Crystal record: Ga3BP2Sb2 (Cm)

Ga3BP2Sb2 was built from Ga3AlP2Sb2 (R3m; itself made from GaSb by substitution) by replacing Al by B.

Method
The geometry is from r2SCAN (VASP, 520 eV cutoff) under symmetry constraints. Values from PBEsol (VASP) and the machine-learned potential SevenNet-l3i5 follow a separate relaxation.

Computing times, on virtual CPUs of a shared Intel Xeon server
Method | k-points | One run
r2SCAN (VASP) | 11×11×3 | 3.5 min on 4 CPUs
PBEsol (VASP) | 11×11×3 | 2.8 min on 2 CPUs
HSE06 (VASP) | 12×12×4 | 2 h on 16 CPUs
SevenNet-l3i5 | n/a | under 1 s on 1 CPU
One run is the wall time to compute the 8-atom cell from scratch, at fixed geometry with those k-points, plus any analysis of its bands, orbitals and charges, which differs between methods. HSE06 (VASP) takes its exact exchange from every second k-point along each axis.

To within 0.02 Å, the relaxed crystal has the higher symmetry R3m. In a test of crystals so near a higher symmetry, about one in twenty had stopped over 1 meV per atom short of its minimum. The formation energy's elemental references include orthorhombic P. The density of states is a broadened average over interpolated bands, and can be 20% or more from the value at the Fermi level itself.

Structure
The crystal is monoclinic (Cm). Its primitive cell in extended XYZ format, in Å:
8
Lattice="-3.4077 -1.9675 -0.0015 -3.4077 1.9675 -0.0015 2.2748 0 -12.9913" pbc="T T T"
B 0.002 0 -9.555
P -4.543 0 -0.737
P -0.001 0 -7.59
Ga -4.541 0 -12.967
Ga -4.539 0 -3.078
Ga -2.274 0 -6.812
Sb -2.267 0 -4.18
Sb -4.542 0 -10.309

Stability
At 0 K, SevenNet-l3i5 finds no imaginary vibration in a supercell of 32 atoms.

Properties
Method | Formation energy (eV/atom) | Volume per atom (Å³) | Bulk modulus (GPa) | Density of states at E_F (states/eV per atom)
r2SCAN | −0.159 | 21.78 | n/a | 0.03
PBEsol | −0.070 | 21.52 | n/a | 0.09
SevenNet-l3i5 | −0.084 | 22.04 | 65 | n/a

It has no band gap in r2SCAN.